Crystal record: BiGaN2 (R-3m)

BiGaN2 was modelled from ScInN2 (R-3m; itself made from ScN by substitution) by replacing In by Ga, then replacing Sc by Bi.

How was it computed?
We optimised the atoms and lattice with plane-wave PBEsol in VASP, keeping the symmetry. For comparison we relaxed it with the machine-learned potential PET-MAD-S 1.6.

Computing times, on virtual CPUs of a shared server
Method | k-points | One run
PBEsol (VASP) | 14×14×14 | 2.7 min on 1 CPU
r2SCAN (VASP) | 14×14×14 | 4.8 min on 2 CPUs
PET-MAD-S 1.6 | n/a | under 1 s on 1 CPU
One run is the wall time to compute the 4-atom cell from scratch, at fixed geometry with those k-points, plus any analysis of its bands, orbitals and charges, which differs between methods.

A machine-learned potential finds that this structure, once disturbed, distorts and gains at least 333 meV per atom. The density of states is a broadened average over interpolated bands, and can be 20% or more from the value at the Fermi level itself.

Where are the atoms?
The crystal is trigonal (R-3m). Its primitive cell in extended XYZ format, in Å:
4
Lattice="1.6456 2.8503 0 -1.6456 2.8503 0 0 -1.9002 5.4934" pbc="T T T"
N 0 3.8 1.099
N 0 0 4.394
Bi 0 1.9 2.747
Ga 0 0 0

What does the calculation predict?
Property | Method and value
Formation energy (eV/atom) | PBEsol gives 0.404, PET-MAD-S 1.6 gives 0.470
Volume per atom (Å³) | PBEsol gives 12.88, PET-MAD-S 1.6 gives 12.78
Bulk modulus (GPa) | PET-MAD-S 1.6 gives 181
Density of states at E_F (states/eV per atom) | PBEsol gives 0.08
Shear modulus (GPa) | PET-MAD-S 1.6 gives 50
Debye temperature from elasticity (K) | PET-MAD-S 1.6 gives 322
Highest phonon at Γ (cm⁻¹) | PET-MAD-S 1.6 gives 533

It has no band gap in PBEsol.

What is known of its stability?
At 0 K, local-orbital optB88-vdW in the program CP2K finds it unstable, with imaginary vibration at the zone centre (down to 137i cm⁻¹). In PBEsol it is unstable against its elements.